TiSn3SSe7 (P3m1)

TiSn3SSe7 was modelled from HfSn3SSe7 (P3m1; itself made from SnSe2 by substitution) by replacing Hf by Ti.

Method
We optimised the atoms and lattice with plane-wave r2SCAN+D3(BJ) in our DFT code, keeping the symmetry. For comparison we relaxed it with the hybrid HSE06+D3(BJ) (our DFT code) and rVV10 (our DFT code).

Computing times, on virtual CPUs of a shared AMD EPYC server
Method | k-points | One run
r2SCAN+D3(BJ) (our DFT code) | 8×8×1 | 73 s on 1 CPU
rVV10 (our DFT code) | 8×8×1 | 45 s on 1 CPU
SCAN (VASP) | 8×8×1 | not given
HSE06+D3(BJ) (our DFT code) | 4×4×1 | 2 min on 1 CPU
One run is the wall time to compute the 12-atom cell from scratch, at fixed geometry with those k-points, plus any analysis of its bands, orbitals and charges, which differs between methods. Semilocal runs correct the energies, forces and stresses of HSE06+D3(BJ) (our DFT code) for a coarse k-mesh, and a single run's time leaves them out.

The formation energy's elemental references include the S8 molecule. HSE06+D3(BJ) (our DFT code): In tests on layered crystals, this functional made a layer's own lattice about 1% too small, and put the layers about 3% too close. The HSE06+D3(BJ) k-mesh is coarse, which can put its gap about 0.05 eV off.

Structure
The crystal is trigonal (P3m1). Its primitive cell in extended XYZ format, in Å:
12
Lattice="1.8716 3.2418 0 -3.7433 0 0 0 0 24.5706" pbc="T T T"
S 0 2.161 10.736
Se 0 2.161 4.497
Se -1.872 1.081 1.453
Se -1.872 1.081 7.695
Se 0 2.161 16.912
Se -1.872 1.081 13.771
Se 0 2.161 23.154
Se -1.872 1.081 20.112
Sn 0 0 6.097
Sn 0 0 12.178
Sn 0 0 18.513
Ti 0 0 0.02

Ti has 6 Se at 2.59 to 2.60 Å.

Properties
Property | r2SCAN+D3(BJ) | HSE06+D3(BJ) | rVV10
Band gap (eV) | 0.33 | 0.60 | 0.00
Formation energy (eV/atom) | −0.654 | −0.650 | −0.493
Volume per atom (Å³) | 24.85 | 23.31 | 25.59
Harmonic-mean electron mass (m_e) | 0.751 | 0.591 | n/a
Harmonic-mean hole mass (m_e) | 0.19 | 0.68 | n/a

In r2SCAN+D3(BJ) the valence edge is mainly Se p; the conduction edge is mainly Ti d. VdW-DF2 in the program VASP disagrees on the volume per atom, giving 28.17 Å³.

Stability
At 0 K, r2SCAN+D3(BJ) finds no imaginary vibration at the zone centre, though rVV10 finds a vibration that is very soft or unstable.